Computed properties of CsSnBiBr6 (P-31m)

CsSnBiBr6 was derived from CsSnSbBr6 (P312) by replacing Sb by Bi, then rearranging the Sn and Bi atoms into a pattern of space group P-31m.

We optimised the atoms and lattice with plane-wave HSE06 in VASP, keeping the symmetry. For comparison we relaxed it with r2SCAN (VASP).

Computing times, on virtual CPUs of a shared AMD EPYC server
Method | k-points | One run
HSE06 (VASP) | 2×2×1 | not given
r2SCAN (VASP) | 3×3×1 | not given
SCAN (VASP) | 3×3×1 | not given
TASK (GPAW) | 3×3×1 | 37 min on 8 CPUs
r2SCANh (VASP) | 2×2×1 | not given
One run is the wall time to compute the 18-atom cell from scratch, at fixed geometry with those k-points, plus any analysis of its bands, orbitals and charges, which differs between methods. Semilocal runs correct the energies, forces and stresses of HSE06 (VASP) for a coarse k-mesh, and a single run's time leaves them out.

A machine-learned potential finds that this structure, once disturbed, distorts and gains at least 21 meV per atom. Spin-orbit coupling is left out of the properties listed below, though the crystal holds Bi. The formation energy's elemental references include the Br2 molecule. The HSE06 k-mesh is coarse, which can put its gap about 0.05 eV off. A review of the runs doubts the band gap from SCAN (VASP), as the smearing may have much effect on the result.

Band gap (eV): HSE06 gives 0.44, r2SCAN gives 0.19
Formation energy (eV/atom): HSE06 gives −1.070, r2SCAN gives −1.175
Volume per atom (Å³): HSE06 gives 43.61, r2SCAN gives 41.17

In HSE06 the gap is indirect; the conduction edge is mainly Bi p and Br p. The machine-learned potential PET-OMAD-S+D3(BJ) disagrees on the volume per atom, giving 36.22 Å³.

At 0 K, the machine-learned potential PET-OMAD-S+D3(BJ) finds a vibration that is very soft or unstable. In HSE06 another ordering, of space group P-31c, lies 67 meV/atom lower.

The crystal is trigonal (P-31m). Its primitive cell in fractional coordinates:
a, b, c = 7.707, 7.707, 15.261 Å; α, β, γ = 90°, 90°, 120°
Br 0.4311 0.0101 0.1253
Br 0.3858 0.0101 0.6438
Br 0.0051 0.4362 0.1253
Br 0.0051 0.3909 0.6438
Br 0.579 0.5841 0.1253
Br 0.6243 0.6294 0.6438
Br 0.0051 0.5841 0.3747
Br 0.0051 0.6294 0.8562
Br 0.579 0.0101 0.3747
Br 0.6243 0.0101 0.8562
Br 0.4311 0.4362 0.3747
Br 0.3858 0.3909 0.8562
Sn 0.3384 0.6768 0.25
Sn 0.6717 0.3434 0.25
Bi 0.3384 0.6768 0.75
Bi 0.6717 0.3434 0.75
Cs 0.0051 0.0101 0.0541
Cs 0.0051 0.0101 0.4459